Relaxed structures: La2CuSi2

In La2CuSi2, one Si atom in 12 (3-fold site) was replaced by Ga, Sn or Sb. All runs used one cell of 30 atoms, in which the atoms and the lattice relaxed.

La2CuSi2 (C2/m), relaxed in HSE06:
{"group": "C2/m", "cell": {"a": 11.119, "b": 4.317, "c": 10.879, "beta": 118.37}, "sites": [["Cu", "4i", 0.0554, 0.5, 0.8156], ["La", "4i", 0.1104, 0, 0.4107], ["La", "4i", 0.2128, 0.5, 0.1481], ["Si", "4i", 0.0357, 0, 0.9122], ["Si", "4i", 0.105, 0.5, 0.6142]]}

Ga substituting for Si (3-fold site) in La2CuSi2 (C2/m), 1 in 12, relaxed in r2SCAN:
30
Lattice="-5.6124 -6.435 0.0015 -5.6124 6.435 0.0015 5.192 0 -9.5575" pbc="T T T"
Si -1.262 -2.143 -8.694
Si 4.313 0 -8.689
Si -1.262 2.143 -8.694
La -4.39 -2.175 -8.142
La 1.215 0 -8.131
La -4.39 2.175 -8.142
Cu -1.965 0 -7.783
Cu -1.932 -4.284 -7.749
Cu -1.932 4.284 -7.749
Si -3.523 -4.281 -5.887
Si -3.522 0 -5.89
Si -3.523 4.281 -5.887
La -1.245 -2.135 -5.59
La -6.869 0 -5.6
La -1.245 2.135 -5.59
La -4.782 -2.143 -3.974
La -4.782 2.143 -3.974
La 0.856 0 -3.946
Si -2.5 -4.274 -3.676
Si -2.514 0 -3.658
Si -2.5 4.274 -3.676
Cu -4.09 -4.227 -1.827
Cu -4.117 0 -1.798
Cu -4.09 4.227 -1.827
La -1.652 -2.159 -1.396
La -7.252 0 -1.424
La -1.652 2.159 -1.396
Si -4.778 -2.127 -0.856
Si -4.778 2.127 -0.856
Ga -10.332 0 -0.819

Ga substituting for Si (3-fold site) in La2CuSi2 (C2/m), 1 in 12, relaxed in PBEsol:
30
Lattice="-5.5188 -6.3356 0.0317 -5.5188 6.3356 0.0317 5.1567 0 -9.4711" pbc="T T T"
Si -1.196 -2.108 -8.578
Si 4.298 0 -8.593
Si -1.196 2.108 -8.578
La -4.275 -2.145 -8.014
La 1.237 0 -8.039
La -4.275 2.145 -8.014
Cu -1.909 0 -7.684
Cu -1.875 -4.217 -7.649
Cu -1.875 4.217 -7.649
Si -3.44 -4.217 -5.809
Si -3.444 0 -5.815
Si -3.44 4.217 -5.809
La -1.17 -2.101 -5.505
La -6.696 0 -5.477
La -1.17 2.101 -5.505
La -4.704 -2.11 -3.912
La 0.836 0 -3.924
La -4.704 2.11 -3.912
Si -2.429 -4.207 -3.606
Si -2.44 0 -3.59
Si -2.429 4.207 -3.606
Cu -3.993 -4.165 -1.779
Cu -4.02 0 -1.754
Cu -3.993 4.165 -1.779
La -1.617 -2.125 -1.373
La -7.121 0 -1.376
La -1.617 2.125 -1.373
Si -4.697 -2.095 -0.826
Ga -10.162 0 -0.765
Si -4.697 2.095 -0.826

Ga substituting for Si (3-fold site) in La2CuSi2 (C2/m), 1 in 12, relaxed in HSE06:
30
Lattice="-5.5637 -6.5187 0.0278 -5.5637 6.5187 0.0278 5.1916 0 -9.5893" pbc="T T T"
Si 4.274 0 -8.757
Si -1.233 -2.172 -8.72
Si -1.233 2.172 -8.72
La -4.344 -2.216 -8.11
La 1.197 0 -8.128
La -4.344 2.216 -8.11
Cu -1.955 -4.345 -7.784
Cu -2.022 0 -7.839
Cu -1.955 4.345 -7.784
Si -3.55 -4.339 -5.853
Si -3.547 0 -5.863
Si -3.55 4.339 -5.853
La -1.276 -2.158 -5.63
La -6.848 0 -5.614
La -1.276 2.158 -5.63
La -4.651 -2.169 -3.915
La 0.938 0 -3.913
La -4.651 2.169 -3.915
Si -2.377 -4.332 -3.689
Si -2.386 0 -3.668
Si -2.377 4.332 -3.689
Cu -3.969 -4.288 -1.767
Cu -3.969 4.288 -1.767
Cu -3.985 0 -1.736
La -1.6 -2.191 -1.403
La -7.137 0 -1.405
La -1.6 2.191 -1.403
Si -4.714 -2.155 -0.813
Si -4.714 2.155 -0.813
Ga -10.184 0 -0.717

Sn substituting for Si (3-fold site) in La2CuSi2 (C2/m), 1 in 12, relaxed in r2SCAN:
30
Lattice="-5.6385 -6.4612 0.0074 -5.6385 6.4612 0.0074 5.2262 0 -9.5921" pbc="T T T"
Si -1.263 -2.15 -8.72
Si -1.263 2.15 -8.72
Si 4.257 0 -8.641
La 1.206 0 -8.162
La -4.388 -2.216 -8.131
La -4.388 2.216 -8.131
Cu -1.945 0 -7.793
Cu -1.918 -4.293 -7.75
Cu -1.918 4.293 -7.75
Si -3.512 -4.296 -5.905
Si -3.522 0 -5.912
Si -3.512 4.296 -5.905
La -1.251 -2.142 -5.596
La -6.882 0 -5.565
La -1.251 2.142 -5.596
La 0.852 0 -4.059
La -4.795 -2.137 -3.994
La -4.795 2.137 -3.994
Si -2.517 -4.297 -3.681
Si -2.518 0 -3.666
Si -2.517 4.297 -3.681
Cu -4.106 -4.166 -1.876
Cu -4.106 4.166 -1.876
Cu -4.122 0 -1.8
La -1.681 -2.174 -1.394
La -7.22 0 -1.427
La -1.681 2.174 -1.394
Si -4.804 -2.128 -0.849
Sn -10.399 0 -0.844
Si -4.804 2.128 -0.849

Sn substituting for Si (3-fold site) in La2CuSi2 (C2/m), 1 in 12, relaxed in PBEsol:
30
Lattice="-5.5446 -6.3579 0.0367 -5.5446 6.3579 0.0367 5.1892 0 -9.5115" pbc="T T T"
Si -1.198 -2.113 -8.608
Si 4.236 0 -8.558
Si -1.198 2.113 -8.608
La 1.226 0 -8.072
La -4.277 -2.179 -8.014
La -4.277 2.179 -8.014
Cu -1.867 -4.221 -7.658
Cu -1.902 0 -7.704
Cu -1.867 4.221 -7.658
Si -3.433 -4.229 -5.829
Si -3.444 0 -5.836
Si -3.433 4.229 -5.829
La -1.174 -2.107 -5.52
La -6.71 0 -5.459
La -1.174 2.107 -5.52
La 0.833 0 -4.029
La -4.716 -2.103 -3.929
La -4.716 2.103 -3.929
Si -2.439 -4.231 -3.619
Si -2.439 0 -3.6
Si -2.439 4.231 -3.619
Cu -4.006 -4.105 -1.831
Cu -4.015 0 -1.751
Cu -4.006 4.105 -1.831
La -1.646 -2.143 -1.369
La -7.095 0 -1.379
La -1.646 2.143 -1.369
Si -4.725 -2.094 -0.82
Sn -10.225 0 -0.788
Si -4.725 2.094 -0.82

Sn substituting for Si (3-fold site) in La2CuSi2 (C2/m), 1 in 12, relaxed in HSE06:
30
Lattice="-5.5845 -6.5386 0.027 -5.5845 6.5386 0.027 5.2094 0 -9.6382" pbc="T T T"
Si -1.24 -2.178 -8.765
Si -1.24 2.178 -8.765
Si 4.209 0 -8.721
La 1.182 0 -8.171
La -4.353 -2.252 -8.124
La -4.353 2.252 -8.124
Cu -2.013 0 -7.87
Cu -1.962 -4.349 -7.811
Cu -1.962 4.349 -7.811
Si -3.555 -4.347 -5.88
Si -3.566 0 -5.893
Si -3.555 4.347 -5.88
La -1.292 -2.165 -5.663
La -1.292 2.165 -5.663
La -6.877 0 -5.612
La 0.937 0 -4.013
La -4.66 -2.163 -3.937
La -4.66 2.163 -3.937
Si -2.383 -4.345 -3.708
Si -2.379 0 -3.696
Si -2.383 4.345 -3.708
Cu -3.964 -4.233 -1.812
Cu -3.964 4.233 -1.812
Cu -3.978 0 -1.742
La -1.62 -2.201 -1.408
La -7.111 0 -1.428
La -1.62 2.201 -1.408
Si -4.738 -2.158 -0.818
Sn -10.263 0 -0.766
Si -4.738 2.158 -0.818

Sb substituting for Si (3-fold site) in La2CuSi2 (C2/m), 1 in 12, relaxed in r2SCAN:
30
Lattice="-5.6383 -6.4524 0.0043 -5.6383 6.4524 0.0043 5.2208 0 -9.5746" pbc="T T T"
Si -1.271 -2.146 -8.708
Si -1.271 2.146 -8.708
Si 4.256 0 -8.593
La 1.201 0 -8.164
La -4.389 -2.204 -8.123
La -4.389 2.204 -8.123
Cu -1.928 0 -7.768
Cu -1.909 -4.286 -7.737
Cu -1.909 4.286 -7.737
Si -3.501 -4.299 -5.907
Si -3.511 0 -5.914
Si -3.501 4.299 -5.907
La -1.247 -2.144 -5.572
La -1.247 2.144 -5.572
La -6.865 0 -5.534
La 0.839 0 -4.077
La -4.804 -2.132 -4.003
La -4.804 2.132 -4.003
Si -2.53 -4.3 -3.668
Si -2.524 0 -3.659
Si -2.53 4.3 -3.668
Cu -4.121 -4.155 -1.887
Cu -4.121 4.155 -1.887
Cu -4.128 0 -1.809
La -1.687 -2.169 -1.389
La -7.221 0 -1.416
La -1.687 2.169 -1.389
Si -4.809 -2.128 -0.851
Sb -10.424 0 -0.868
Si -4.809 2.128 -0.851

Sb substituting for Si (3-fold site) in La2CuSi2 (C2/m), 1 in 12, relaxed in PBEsol:
30
Lattice="-5.5444 -6.3442 0.031 -5.5444 6.3442 0.031 5.1793 0 -9.5017" pbc="T T T"
Si -1.208 -2.107 -8.604
Si -1.208 2.107 -8.604
Si 4.231 0 -8.515
La 1.22 0 -8.084
La -4.283 -2.16 -8.022
La -4.283 2.16 -8.022
Cu -1.871 -4.209 -7.656
Cu -1.891 0 -7.686
Cu -1.871 4.209 -7.656
Si -3.431 -4.227 -5.835
Si -3.44 0 -5.84
Si -3.431 4.227 -5.835
La -1.172 -2.108 -5.51
La -1.172 2.108 -5.51
La -6.697 0 -5.446
La 0.82 0 -4.043
La -4.729 -2.098 -3.937
La -4.729 2.098 -3.937
Si -2.448 -4.23 -3.616
Si -2.446 0 -3.603
Si -2.448 4.23 -3.616
Cu -4.011 -4.095 -1.838
Cu -4.018 0 -1.763
Cu -4.011 4.095 -1.838
La -1.651 -2.134 -1.366
La -7.099 0 -1.369
La -1.651 2.134 -1.366
Si -4.73 -2.092 -0.828
Sb -10.253 0 -0.821
Si -4.73 2.092 -0.828

Sb substituting for Si (3-fold site) in La2CuSi2 (C2/m), 1 in 12, relaxed in HSE06:
30
Lattice="-5.5861 -6.5181 0.0192 -5.5861 6.5181 0.0192 5.1977 0 -9.6292" pbc="T T T"
Si -1.256 -2.167 -8.765
Si -1.256 2.167 -8.765
Si 4.222 0 -8.671
La 1.183 0 -8.186
La -4.361 -2.223 -8.132
La -4.361 2.223 -8.132
Cu -1.964 -4.331 -7.813
Cu -1.983 0 -7.844
Cu -1.964 4.331 -7.813
Si -3.553 -4.34 -5.892
Si -3.56 0 -5.9
Si -3.553 4.34 -5.892
La -1.293 -2.167 -5.652
La -1.293 2.167 -5.652
La -6.871 0 -5.602
La 0.918 0 -4.037
La -4.673 -2.154 -3.946
La -4.673 2.154 -3.946
Si -2.402 -4.34 -3.705
Si -2.391 0 -3.696
Si -2.402 4.34 -3.705
Cu -3.976 -4.214 -1.826
Cu -3.987 0 -1.755
Cu -3.976 4.214 -1.826
La -1.633 -2.192 -1.408
La -7.122 0 -1.423
La -1.633 2.192 -1.408
Si -4.746 -2.156 -0.823
Sb -10.311 0 -0.823
Si -4.746 2.156 -0.823
